Relaxed structures: Mg2Si

In Mg2Si, every Si atom was replaced by Ga or In. Each began in the structure of Mg2Si, and the atoms and the lattice relaxed within its symmetry.

Mg2Si (P-62m), relaxed in TM (VASP):
{"group": "P-62m", "cell": {"a": 7.005, "c": 4.011}, "sites": [["Mg", "3f", 0, 0.4062, 0], ["Mg", "3g", 0, 0.7438, 0.5], ["Si", "1a", 0, 0, 0], ["Si", "2d", "1/3", "2/3", 0.5]]}

Mg2Ga (P-62m), relaxed in r2SCAN (VASP):
{"group": "P-62m", "cell": {"a": 7.678, "c": 3.46}, "sites": [["Ga", "1a", 0, 0, 0], ["Ga", "2d", "1/3", "2/3", 0.5], ["Mg", "3f", 0, 0.3844, 0], ["Mg", "3g", 0, 0.7227, 0.5]]}

Mg2Ga (P-62m), relaxed in PBEsol (VASP):
{"group": "P-62m", "cell": {"a": 7.701, "c": 3.445}, "sites": [["Ga", "1a", 0, 0, 0], ["Ga", "2d", "1/3", "2/3", 0.5], ["Mg", "3f", 0, 0.3835, 0], ["Mg", "3g", 0, 0.7215, 0.5]]}

Mg2Ga (P-62m), relaxed in TM (VASP):
{"group": "P-62m", "cell": {"a": 7.672, "c": 3.412}, "sites": [["Ga", "1a", 0, 0, 0], ["Ga", "2d", "1/3", "2/3", 0.5], ["Mg", "3f", 0, 0.3825, 0], ["Mg", "3g", 0, 0.7208, 0.5]]}

Mg2In (P-62m), relaxed in r2SCAN (VASP):
{"group": "P-62m", "cell": {"a": 8.158, "c": 3.545}, "sites": [["In", "1a", 0, 0, 0], ["In", "2d", "1/3", "2/3", 0.5], ["Mg", "3f", 0, 0.3733, 0], ["Mg", "3g", 0, 0.7131, 0.5]]}

Mg2In (P-62m), relaxed in PBEsol (VASP):
{"group": "P-62m", "cell": {"a": 8.152, "c": 3.531}, "sites": [["In", "1a", 0, 0, 0], ["In", "2d", "1/3", "2/3", 0.5], ["Mg", "3f", 0, 0.3734, 0], ["Mg", "3g", 0, 0.7129, 0.5]]}

Mg2Ga (P-62m), held on the lattice of Mg2Si, relaxed in r2SCAN (VASP):
{"group": "P-62m", "cell": {"a": 7.031, "c": 4.069}, "sites": [["Ga", "1a", 0, 0, 0], ["Ga", "2d", "1/3", "2/3", 0.5], ["Mg", "3f", 0, 0.4078, 0], ["Mg", "3g", 0, 0.7487, 0.5]]}

Mg2Ga (P-62m), held on the lattice of Mg2Si, relaxed in PBEsol (VASP):
{"group": "P-62m", "cell": {"a": 7.052, "c": 4.035}, "sites": [["Ga", "1a", 0, 0, 0], ["Ga", "2d", "1/3", "2/3", 0.5], ["Mg", "3f", 0, 0.4062, 0], ["Mg", "3g", 0, 0.7471, 0.5]]}

Mg2Ga (P-62m), held on the lattice of Mg2Si, relaxed in TM (VASP):
{"group": "P-62m", "cell": {"a": 7.004, "c": 4.011}, "sites": [["Ga", "1a", 0, 0, 0], ["Ga", "2d", "1/3", "2/3", 0.5], ["Mg", "3f", 0, 0.4073, 0], ["Mg", "3g", 0, 0.7476, 0.5]]}
